Relaxed structures: Pb4S2SeTe

One point defect at a time was put into Pb4S2SeTe: S vacancy (4-fold site); S-on-Te antisite; Te-on-Pb antisite (next to 3 S, 1 Se and 2 Te). The perfect cell has 32 atoms. Its lattice was held, and the atoms relaxed.

Pb4S2SeTe (C2), relaxed in HSE06:
{"group": "C2", "cell": {"a": 8.757, "b": 8.99, "c": 7.52, "beta": 125.23}, "sites": [["Pb", "4c", 0.2273, 0.1458, 0.4759], ["Pb", "4c", 0.2367, 0.8862, 0.0072], ["S", "2a", 0, 0.1008, 0], ["S", "2b", 0, 0.3521, 0.5], ["Se", "2b", 0, 0.8698, 0.5], ["Te", "2a", 0, 0.6132, 0]]}

A neutral S vacancy (4-fold site) in Pb4S2SeTe (C2), 32-atom cell, relaxed in HSE06:
{"group": "C2", "cell": {"a": 21.327, "b": 8.99, "c": 12.284, "beta": 124.79}, "sites": [["Pb", "4c", 0.0062, 0.8913, 0.7688], ["Pb", "4c", 0.0077, 0.3846, 0.2693], ["Pb", "4c", 0.103, 0.151, 0.604], ["Pb", "4c", 0.1188, 0.6334, 0.1225], ["Pb", "4c", 0.1307, 0.1267, 0.1232], ["Pb", "4c", 0.1378, 0.6405, 0.6374], ["Pb", "4c", 0.243, 0.3943, 0.479], ["Pb", "4c", 0.2434, 0.8982, 0.9821], ["S", "2a", 0, 0.8461, 0], ["S", "4c", 0.1227, 0.1025, 0.8776], ["S", "4c", 0.1246, 0.5962, 0.3727], ["S", "4c", 0.2437, 0.3444, 0.2419], ["Se", "4c", 0.1231, 0.1272, 0.3799], ["Se", "4c", 0.1256, 0.6242, 0.8742], ["Te", "2a", 0, 0.3672, 0], ["Te", "2b", 0, 0.8695, 0.5], ["Te", "4c", 0.2469, 0.3633, 0.7461]]}

A neutral S vacancy (4-fold site) in Pb4S2SeTe (C2), 32-atom cell, relaxed in PBEsol:
{"group": "C2", "cell": {"a": 21.139, "b": 8.745, "c": 12.147, "beta": 124.86}, "sites": [["Pb", "4c", 0.0033, 0.8808, 0.7679], ["Pb", "4c", 0.0036, 0.3855, 0.267], ["Pb", "4c", 0.1034, 0.6525, 0.11], ["Pb", "4c", 0.1206, 0.1279, 0.6259], ["Pb", "4c", 0.1291, 0.6228, 0.6241], ["Pb", "4c", 0.1369, 0.1386, 0.1306], ["Pb", "4c", 0.2444, 0.3943, 0.48], ["Pb", "4c", 0.245, 0.8901, 0.9823], ["S", "2b", 0, 0.3562, 0.5], ["S", "4c", 0.1222, 0.6138, 0.3728], ["S", "4c", 0.1244, 0.1082, 0.8748], ["S", "4c", 0.2433, 0.8554, 0.7437], ["Se", "4c", 0.124, 0.6235, 0.8778], ["Se", "4c", 0.1253, 0.1212, 0.3748], ["Te", "2a", 0, 0.3667, 0], ["Te", "2b", 0, 0.8655, 0.5], ["Te", "4c", 0.2469, 0.8605, 0.2482]]}

A neutral S vacancy (4-fold site) in Pb4S2SeTe (C2), 32-atom cell, relaxed in r2SCAN:
{"group": "C2", "cell": {"a": 21.349, "b": 8.977, "c": 12.3, "beta": 124.83}, "sites": [["Pb", "4c", 0.0053, 0.3917, 0.268], ["Pb", "4c", 0.0064, 0.8858, 0.769], ["Pb", "4c", 0.1029, 0.6519, 0.1049], ["Pb", "4c", 0.1189, 0.1327, 0.6225], ["Pb", "4c", 0.1308, 0.6265, 0.6237], ["Pb", "4c", 0.1369, 0.1386, 0.1343], ["Pb", "4c", 0.2439, 0.3983, 0.4814], ["Pb", "4c", 0.2443, 0.8943, 0.9806], ["S", "2b", 0, 0.3479, 0.5], ["S", "4c", 0.1227, 0.605, 0.3762], ["S", "4c", 0.1247, 0.0989, 0.8739], ["S", "4c", 0.2446, 0.8457, 0.7436], ["Se", "4c", 0.1233, 0.6251, 0.8791], ["Se", "4c", 0.1254, 0.1219, 0.3749], ["Te", "2a", 0, 0.3684, 0], ["Te", "2b", 0, 0.866, 0.5], ["Te", "4c", 0.247, 0.8619, 0.2469]]}

A neutral S-on-Te antisite in Pb4S2SeTe (C2), 32-atom cell, relaxed in HSE06:
32
Lattice="0 8.9904 0 -8.7368 -4.4952 6.1139 8.7776 4.4952 6.1705" pbc="T T T"
Pb -0.115 1.334 2.954
Se -2.175 7.808 3.029
S -2.216 3.188 3.067
Se 2.196 3.313 3.114
S 2.236 7.684 3.075
Pb -4.28 1.29 3.201
Pb 0.136 5.829 3.188
S -8.678 -3.604 6.129
Pb -6.35 -1.142 6.07
S -4.358 0.828 6.128
Te -8.622 1.037 6.101
Pb 6.768 3.464 6.144
Pb -2.176 3.593 6.086
S -0.038 5.386 6.127
S -4.358 5.56 6.128
Pb 2.356 8.037 6.115
Pb -2.366 -1.142 6.186
Te -0.094 1.037 6.155
Pb 2.03 3.464 6.169
Pb -6.541 3.593 6.17
Te 4.399 5.527 6.156
Pb 6.442 8.037 6.198
S 4.399 9.939 6.156
Pb -4.436 1.29 9.055
Pb -0.067 5.794 9.065
Se -2.168 3.346 9.209
Pb -4.27 5.754 9.235
S -2.178 7.61 9.173
Se 2.23 7.841 9.217
Pb 4.332 10.249 9.192
S 2.239 3.115 9.254
Pb 0.128 1.299 9.362

A neutral S-on-Te antisite in Pb4S2SeTe (C2), 32-atom cell, relaxed in PBEsol:
32
Lattice="0 8.7446 0 -8.6613 -4.3723 6.0581 8.6841 4.3723 6.089" pbc="T T T"
Pb -0.088 1.234 2.895
S -2.187 3.184 3.029
Se -2.163 7.602 3.018
S 2.199 7.557 3.044
Se 2.175 3.229 3.055
Pb 4.395 9.929 3.1
Pb -4.266 1.202 3.183
Pb 0.1 5.607 3.178
Pb -6.314 -1.153 6.005
Pb -2.196 3.447 6.007
Pb 2.282 7.774 6.011
Pb 6.657 12.068 6.014
S -8.613 -3.414 6.062
Pb -2.336 -1.153 6.127
S -4.325 0.929 6.066
Te -8.536 1.009 6.054
Te -0.114 1.009 6.077
Pb 2.039 3.324 6.149
Pb -6.454 3.447 6.125
S -0.037 5.331 6.069
S -4.325 5.401 6.066
Te 4.348 5.379 6.081
S 4.348 9.748 6.081
Pb 6.414 7.774 6.151
Pb -4.383 1.202 8.949
Pb -0.05 5.588 8.96
S 2.199 3.13 9.12
Se -2.157 3.255 9.108
S -2.165 7.503 9.1
Se 2.191 7.627 9.113
Pb 4.3 9.929 9.063
Pb 0.084 1.216 9.26

A neutral S-on-Te antisite in Pb4S2SeTe (C2), 32-atom cell, relaxed in r2SCAN:
32
Lattice="0 8.9767 0 -8.7432 -4.4883 6.124 8.7807 4.4883 6.1761" pbc="T T T"
Pb -0.104 1.325 2.949
Se -2.18 7.784 3.042
S -2.214 3.2 3.069
Se 2.199 3.296 3.108
S 2.233 7.689 3.081
Pb -4.293 1.287 3.211
Pb 0.123 5.813 3.201
S -8.687 -3.579 6.135
Pb -6.36 -1.147 6.08
S -4.362 0.854 6.137
Te -8.626 1.03 6.115
Pb -2.19 3.581 6.091
S -0.038 5.397 6.139
S -4.362 5.544 6.137
Pb 2.345 8.015 6.111
Pb 6.762 12.424 6.133
Pb -2.365 -1.147 6.194
Te -0.098 1.03 6.159
Pb 2.038 3.448 6.194
Pb -6.534 3.581 6.183
Te 4.4 5.512 6.163
Pb 6.455 8.015 6.215
S 4.4 9.941 6.163
Pb -4.432 1.287 9.063
Pb -0.056 5.784 9.076
Se -2.172 3.332 9.219
S -2.18 7.618 9.196
Se 2.228 7.82 9.231
Pb 4.34 10.233 9.194
S 2.236 3.13 9.254
Pb -4.284 5.745 9.256
Pb 0.112 1.296 9.375

A neutral Te-on-Pb antisite (next to 3 S, 1 Se and 2 Te) in Pb4S2SeTe (C2), 32-atom cell, relaxed in HSE06:
32
Lattice="0 8.9904 0 -8.7368 -4.4952 6.1139 8.7776 4.4952 6.1705" pbc="T T T"
Pb -0.048 1.33 2.872
Se -2.198 7.841 3.006
S -2.147 3.138 3.145
Se 2.185 3.377 3.072
Pb 0.147 5.771 3.24
S 2.225 7.65 3.168
Pb -4.171 1.212 3.301
Pb 4.457 10.287 3.254
Te -6.522 3.387 5.829
Pb 2.344 7.994 5.908
Pb -2.04 3.412 6.039
Pb -6.408 -1.04 6.097
Te -8.652 1.166 6.11
Pb 6.816 3.662 6.142
S -0.03 5.323 6.134
Te -4.48 5.416 6.051
S 4.152 10.073 6.068
S -4.188 0.655 6.2
Te -0.049 0.979 6.202
Pb 2.134 3.372 6.213
Te 4.369 5.557 6.229
S 8.42 5.94 6.209
Pb 6.55 7.939 6.202
Pb -2.212 7.799 6.252
Pb -4.431 1.265 9.047
Pb 4.358 10.344 8.992
Pb -0.163 5.684 9.064
S 2.226 3.158 9.205
S -2.189 7.619 9.19
Se -2.16 3.369 9.272
Pb 0.141 1.338 9.417
Se 2.216 7.82 9.418

A neutral Te-on-Pb antisite (next to 3 S, 1 Se and 2 Te) in Pb4S2SeTe (C2), 32-atom cell, relaxed in PBEsol:
32
Lattice="0 8.7446 0 -8.6613 -4.3723 6.0581 8.6841 4.3723 6.089" pbc="T T T"
Pb -0.036 1.218 2.836
S 2.179 7.518 2.912
Se -2.173 7.608 3.023
S -2.137 3.17 3.074
Se 2.163 3.258 3.052
Pb 0.069 5.532 3.183
Pb 4.449 9.985 3.205
Pb -4.205 1.189 3.268
Pb 2.275 7.74 5.71
Pb -6.369 -1.023 6.006
Te -6.522 3.251 5.997
Pb -2.049 3.301 5.99
Pb 6.686 3.503 6.009
S 4.132 9.804 6.048
S -4.126 0.729 6.112
Te -8.617 1.124 6.061
Pb 2.123 3.26 6.135
Te -4.433 5.281 6.062
S 0.001 5.27 6.073
S 8.363 5.748 6.117
Pb -2.174 7.547 6.132
Te -0.034 0.958 6.151
Te 4.303 5.438 6.164
Pb 6.435 7.721 6.158
Pb -4.337 1.168 8.9
Pb -0.062 5.529 8.941
Pb 4.306 9.981 8.927
S 2.193 3.177 9.134
Se -2.167 3.274 9.14
S -2.147 7.539 9.122
Pb 0.109 1.249 9.333
Se 2.169 7.615 9.381

A neutral Te-on-Pb antisite (next to 3 S, 1 Se and 2 Te) in Pb4S2SeTe (C2), 32-atom cell, relaxed in r2SCAN:
32
Lattice="0 8.9767 0 -8.7432 -4.4883 6.124 8.7807 4.4883 6.1761" pbc="T T T"
Pb -0.036 1.321 2.873
Se -2.198 7.82 3.022
S -2.144 3.152 3.146
Se 2.187 3.365 3.081
S 2.223 7.661 3.142
Pb 0.129 5.756 3.243
Pb -4.19 1.211 3.31
Pb 4.455 10.27 3.257
Te -6.546 3.369 5.838
Pb 2.337 7.976 5.902
Pb -2.051 3.4 6.048
Pb -6.415 -1.046 6.099
Te -8.671 1.152 6.125
Pb 6.813 3.646 6.137
S -0.026 5.332 6.147
Te -4.476 5.413 6.075
S 4.161 10.068 6.085
S -4.181 0.665 6.21
Te -0.045 0.978 6.216
Pb 2.136 3.364 6.223
Te 4.368 5.55 6.24
S 8.424 5.939 6.218
Pb 6.529 7.932 6.221
Pb -2.204 7.774 6.257
Pb -4.422 1.261 9.045
Pb 4.367 10.32 9.008
Pb -0.147 5.673 9.068
S 2.23 3.169 9.227
S -2.18 7.632 9.213
Se -2.166 3.358 9.282
Pb 0.127 1.324 9.438
Se 2.212 7.798 9.408
